Crystal record: Re4Mn9Co (P63/mmc)

The starting structure is that of Hf9Re4Co (P63/mmc), with Hf replaced by Mn.

Method
VASP relaxed the atoms and the lattice in PBE, with PBE PAW potentials (Mn_pv, Co, Re), a 520 eV cutoff, Gaussian smearing of 0.1 eV and 4×4×3 k-points along the computed cell's own vectors. The spins are collinear and spin–orbit coupling is left out, so no moment has an orbital part. An atom's moment is the part within a sphere round it, so the atoms' moments needn't add up to the cell's. In a test, such moments on V to Ni lay typically 0.2 to 0.4 μB from measured ordered moments.

Computing times, on virtual CPUs of a shared Intel Xeon server
Method | k-points | Work | Runs | Total CPU time
PBE (VASP) | 4×4×3 | 1 cell of 28 atoms, relaxed | 5 | 19 h
A total includes any relaxation, mostly from another method's geometry, and further runs for band edges, spin states, other properties or references, whose cells and meshes can differ.

The PBE formation energy is against the pure elements, each relaxed by the same method, and has no fitted corrections. In a test on known compounds, such values lay typically 0.05 eV per atom from measured enthalpies, and over 0.18 in one case of ten.

Results
Property | Method and value
Net spin moment of the 28-atom cell | PBE gives 51.53 μB
Formation energy | PBE gives 0.336 eV/atom
Volume | PBE gives 14.39 Å³ per atom

In PBE the state given has antiparallel spins that don't cancel, and no gap or one of under 0.1 eV. Its spins started with sizes of 4 μB on Mn and 2.5 μB on Co. The crystal was relaxed from a start with parallel spins. No other order was tried, so the true one is left open. The relaxation kept the symmetry of the atoms and their starting spins. Any distortions of under 0.02 Å were then averaged out.

As the formation energy is positive, the crystal is unstable against its elements in this method.

Structure
The crystal is hexagonal, P63/mmc (No. 194), with a = 7.603 Å, c = 8.050 Å. These and the sites are of the conventional cell, and the computed one has 28 atoms.

Element | Site | Position | Spin moment in PBE (μB)
Mn | 12k | 0.2039, 0.4078, 0.0504 | 3.01
Mn | 6h | 0.5352, 0.0704, 1/4 | 2.75
Co | 2c | 1/3, 2/3, 1/4 | 0.99
Re | 6h | 0.2432, 0.1216, 1/4 | −0.63
Re | 2a | 0, 0, 0 | −0.18